Relaxed structures: Ta2RhAl3

In Ta2RhAl3, one Ta atom in 12 was replaced by Sc or Hf. All runs used one cell of 36 atoms, in which the atoms and the lattice relaxed.

Ta2RhAl3 (P63/mmc), relaxed in PBEsol:
{"group": "P6_3/mmc", "cell": {"a": 5.135, "c": 7.916}, "sites": [["Al", "6h", 0.1698, 0.3396, 0.25], ["Rh", "2a", 0, 0, 0], ["Ta", "4f", "1/3", "2/3", 0.5707]]}

Ta2RhAl3 (P63/mmc), relaxed in r2SCAN+SOC:
{"group": "P6_3/mmc", "cell": {"a": 5.143, "c": 7.961}, "sites": [["Al", "6h", 0.1697, 0.3393, 0.75], ["Rh", "2a", 0, 0, 0], ["Ta", "4f", "1/3", "2/3", 0.0699]]}

Ta2RhAl3 (P63/mmc), relaxed in HSE06:
{"group": "P6_3/mmc", "cell": {"a": 5.145, "c": 7.937}, "sites": [["Al", "6h", 0.1695, 0.3391, 0.75], ["Rh", "2a", 0, 0, 0], ["Ta", "4f", "1/3", "2/3", 0.0709]]}

Ta2RhAl3 (P63/mmc), relaxed in HSEsol:
{"group": "P6_3/mmc", "cell": {"a": 5.116, "c": 7.891}, "sites": [["Al", "6h", 0.1695, 0.3391, 0.25], ["Rh", "2a", 0, 0, 0], ["Ta", "4f", "1/3", "2/3", 0.5708]]}

Sc substituting for Ta in Ta2RhAl3 (P63/mmc), 1 in 12, relaxed in r2SCAN:
{"group": "R3", "cell": {"a": 8.932, "c": 24.006}, "sites": [["Al", "9b", 0.0003, 0.8364, 0.7487], ["Al", "9b", 0.0011, 0.8354, 0.0861], ["Al", "9b", 0.0049, 0.4984, 0.2499], ["Al", "9b", 0.1641, 0.1633, 0.4168], ["Al", "9b", 0.165, 0.338, 0.916], ["Al", "9b", 0.1659, 0.3335, 0.2504], ["Rh", "9b", 0.001, 0.6744, 0.0002], ["Rh", "9b", 0.0035, 0.6677, 0.5003], ["Sc", "3a", 0, 0, 0.9785], ["Ta", "3a", 0, 0, 0.1901], ["Ta", "3a", 0, 0, 0.3096], ["Ta", "3a", 0, 0, 0.5232], ["Ta", "3a", 0, 0, 0.643], ["Ta", "3a", 0, 0, 0.8513], ["Ta", "9b", 0.0009, 0.3389, 0.0235], ["Ta", "9b", 0.0024, 0.3341, 0.4762]]}

Sc substituting for Ta in Ta2RhAl3 (P63/mmc), 1 in 12, relaxed in PBEsol:
{"group": "R3", "cell": {"a": 8.909, "c": 23.882}, "sites": [["Al", "9b", 0.0003, 0.8365, 0.7489], ["Al", "9b", 0.0011, 0.8357, 0.0858], ["Al", "9b", 0.0042, 0.4981, 0.2499], ["Al", "9b", 0.1639, 0.1632, 0.4168], ["Al", "9b", 0.1647, 0.3373, 0.9161], ["Al", "9b", 0.1654, 0.3335, 0.2503], ["Rh", "9b", 0.001, 0.6728, 0.0002], ["Rh", "9b", 0.0029, 0.6676, 0.5002], ["Sc", "3a", 0, 0, 0.9784], ["Ta", "3a", 0, 0, 0.1902], ["Ta", "3a", 0, 0, 0.3095], ["Ta", "3a", 0, 0, 0.5233], ["Ta", "3a", 0, 0, 0.6428], ["Ta", "3a", 0, 0, 0.8518], ["Ta", "9b", 0.0008, 0.3386, 0.0237], ["Ta", "9b", 0.0024, 0.3342, 0.4761]]}

Sc substituting for Ta in Ta2RhAl3 (P63/mmc), 1 in 12, relaxed in r2SCAN+SOC:
{"group": "R3", "cell": {"a": 8.927, "c": 24.015}, "sites": [["Al", "9b", 0.0001, 0.4992, 0.4162], ["Al", "9b", 0.0008, 0.8367, 0.9166], ["Al", "9b", 0.0046, 0.4983, 0.7507], ["Al", "9b", 0.1639, 0.1636, 0.5846], ["Al", "9b", 0.165, 0.3382, 0.4168], ["Al", "9b", 0.1656, 0.1646, 0.2473], ["Rh", "9b", 0.001, 0.6701, 0.4997], ["Rh", "9b", 0.0077, 0.6677, 0.9998], ["Sc", "3a", 0, 0, 0.3548], ["Ta", "3a", 0, 0, 0.0236], ["Ta", "3a", 0, 0, 0.1433], ["Ta", "3a", 0, 0, 0.482], ["Ta", "3a", 0, 0, 0.6902], ["Ta", "3a", 0, 0, 0.8102], ["Ta", "9b", 0.0007, 0.3356, 0.1903], ["Ta", "9b", 0.0056, 0.3342, 0.6433]]}

Sc substituting for Ta in Ta2RhAl3 (P63/mmc), 1 in 12, relaxed in HSE06:
{"group": "R3", "cell": {"a": 8.931, "c": 23.954}, "sites": [["Al", "9b", 0.0001, 0.8361, 0.7485], ["Al", "9b", 0.0014, 0.835, 0.087], ["Al", "9b", 0.0058, 0.4985, 0.2497], ["Al", "9b", 0.1641, 0.1635, 0.4166], ["Al", "9b", 0.1653, 0.3388, 0.9157], ["Al", "9b", 0.1667, 0.3335, 0.2509], ["Rh", "9b", 0.0012, 0.6786, 0.0003], ["Rh", "9b", 0.0038, 0.6684, 0.5005], ["Sc", "3a", 0, 0, 0.9784], ["Ta", "3a", 0, 0, 0.1901], ["Ta", "3a", 0, 0, 0.3093], ["Ta", "3a", 0, 0, 0.5233], ["Ta", "3a", 0, 0, 0.6427], ["Ta", "3a", 0, 0, 0.851], ["Ta", "9b", 0.001, 0.3391, 0.0235], ["Ta", "9b", 0.0032, 0.3347, 0.4756]]}

Sc substituting for Ta in Ta2RhAl3 (P63/mmc), 1 in 12, relaxed in HSEsol:
{"group": "R3", "cell": {"a": 8.878, "c": 23.815}, "sites": [["Al", "9b", 0.0002, 0.4999, 0.4158], ["Al", "9b", 0.0006, 0.8365, 0.9167], ["Al", "9b", 0.0052, 0.4986, 0.751], ["Al", "9b", 0.164, 0.1638, 0.5848], ["Al", "9b", 0.1652, 0.3389, 0.4169], ["Al", "9b", 0.1665, 0.1651, 0.2465], ["Rh", "9b", 0.0018, 0.6705, 0.4996], ["Rh", "9b", 0.0111, 0.6679, 0.9997], ["Sc", "3a", 0, 0, 0.3549], ["Ta", "3a", 0, 0, 0.0241], ["Ta", "3a", 0, 0, 0.1433], ["Ta", "3a", 0, 0, 0.4822], ["Ta", "3a", 0, 0, 0.6906], ["Ta", "3a", 0, 0, 0.8101], ["Ta", "9b", 0.0014, 0.3364, 0.191], ["Ta", "9b", 0.0055, 0.3342, 0.6431]]}

Hf substituting for Ta in Ta2RhAl3 (P63/mmc), 1 in 12, relaxed in r2SCAN:
{"group": "R3", "cell": {"a": 8.928, "c": 23.979}, "sites": [["Al", "9b", 0.0003, 0.8363, 0.7495], ["Al", "9b", 0.0006, 0.8359, 0.0851], ["Al", "9b", 0.0028, 0.4978, 0.2496], ["Al", "9b", 0.1641, 0.1634, 0.4165], ["Al", "9b", 0.1645, 0.3358, 0.916], ["Al", "9b", 0.1649, 0.3334, 0.2503], ["Hf", "3a", 0, 0, 0.9782], ["Rh", "9b", 0.0004, 0.671, 0.0001], ["Rh", "9b", 0.001, 0.6674, 0.5], ["Ta", "3a", 0, 0, 0.1902], ["Ta", "3a", 0, 0, 0.3099], ["Ta", "3a", 0, 0, 0.5232], ["Ta", "3a", 0, 0, 0.6433], ["Ta", "3a", 0, 0, 0.8538], ["Ta", "9b", 0.0002, 0.3378, 0.0237], ["Ta", "9b", 0.0015, 0.3336, 0.4764]]}

Hf substituting for Ta in Ta2RhAl3 (P63/mmc), 1 in 12, relaxed in PBEsol:
{"group": "R3", "cell": {"a": 8.907, "c": 23.847}, "sites": [["Al", "9b", 0.0001, 0.4978, 0.4164], ["Al", "9b", 0.0006, 0.8368, 0.9168], ["Al", "9b", 0.0021, 0.4976, 0.7506], ["Al", "9b", 0.1637, 0.1635, 0.5837], ["Al", "9b", 0.1643, 0.3357, 0.417], ["Al", "9b", 0.1645, 0.164, 0.2485], ["Hf", "3a", 0, 0, 0.3554], ["Rh", "9b", 0.0001, 0.6661, 0.1667], ["Rh", "9b", 0.0029, 0.6669, 0.9999], ["Ta", "3a", 0, 0, 0.0236], ["Ta", "3a", 0, 0, 0.143], ["Ta", "3a", 0, 0, 0.4791], ["Ta", "3a", 0, 0, 0.6902], ["Ta", "3a", 0, 0, 0.81], ["Ta", "9b", 0.0003, 0.3348, 0.1904], ["Ta", "9b", 0.0039, 0.3335, 0.6428]]}

Hf substituting for Ta in Ta2RhAl3 (P63/mmc), 1 in 12, relaxed in r2SCAN+SOC:
{"group": "R3", "cell": {"a": 8.922, "c": 23.991}, "sites": [["Al", "9b", 0.0003, 0.8363, 0.7494], ["Al", "9b", 0.0005, 0.8359, 0.0851], ["Al", "9b", 0.0027, 0.4977, 0.2496], ["Al", "9b", 0.164, 0.1634, 0.4165], ["Al", "9b", 0.1644, 0.3358, 0.916], ["Al", "9b", 0.1649, 0.3334, 0.2503], ["Hf", "3a", 0, 0, 0.9783], ["Rh", "9b", 0.0003, 0.6711, 0.0001], ["Rh", "9b", 0.001, 0.6673, 0.5], ["Ta", "3a", 0, 0, 0.1901], ["Ta", "3a", 0, 0, 0.31], ["Ta", "3a", 0, 0, 0.5231], ["Ta", "3a", 0, 0, 0.6434], ["Ta", "3a", 0, 0, 0.8538], ["Ta", "9b", 0.0002, 0.3379, 0.0235], ["Ta", "9b", 0.0015, 0.3336, 0.4765]]}

Hf substituting for Ta in Ta2RhAl3 (P63/mmc), 1 in 12, relaxed in HSE06:
{"group": "R3", "cell": {"a": 8.925, "c": 23.934}, "sites": [["Al", "9b", 0.0001, 0.499, 0.4159], ["Al", "9b", 0.0006, 0.8364, 0.917], ["Al", "9b", 0.0033, 0.4981, 0.7511], ["Al", "9b", 0.1641, 0.1639, 0.5841], ["Al", "9b", 0.1646, 0.337, 0.4173], ["Al", "9b", 0.165, 0.1643, 0.2473], ["Hf", "3a", 0, 0, 0.355], ["Rh", "9b", 0.0015, 0.6678, 0.4999], ["Rh", "9b", 0.0086, 0.6671, 0.9999], ["Ta", "3a", 0, 0, 0.0237], ["Ta", "3a", 0, 0, 0.143], ["Ta", "3a", 0, 0, 0.4797], ["Ta", "3a", 0, 0, 0.6903], ["Ta", "3a", 0, 0, 0.8101], ["Ta", "9b", 0.0008, 0.3356, 0.1907], ["Ta", "9b", 0.0057, 0.3334, 0.6429]]}

Hf substituting for Ta in Ta2RhAl3 (P63/mmc), 1 in 12, relaxed in HSEsol:
{"group": "R3", "cell": {"a": 8.874, "c": 23.793}, "sites": [["Al", "9b", 0.0001, 0.8361, 0.7493], ["Al", "9b", 0.0008, 0.8357, 0.0858], ["Al", "9b", 0.0035, 0.498, 0.2494], ["Al", "9b", 0.1642, 0.1636, 0.4164], ["Al", "9b", 0.1647, 0.3365, 0.9157], ["Al", "9b", 0.1655, 0.3334, 0.2507], ["Hf", "3a", 0, 0, 0.9783], ["Rh", "9b", 0.0002, 0.6655, 0.1668], ["Rh", "9b", 0.0005, 0.6743, 0.0001], ["Ta", "3a", 0, 0, 0.1903], ["Ta", "3a", 0, 0, 0.3096], ["Ta", "3a", 0, 0, 0.5233], ["Ta", "3a", 0, 0, 0.6431], ["Ta", "3a", 0, 0, 0.8537], ["Ta", "9b", 0.0001, 0.3386, 0.0238], ["Ta", "9b", 0.0022, 0.3341, 0.476]]}
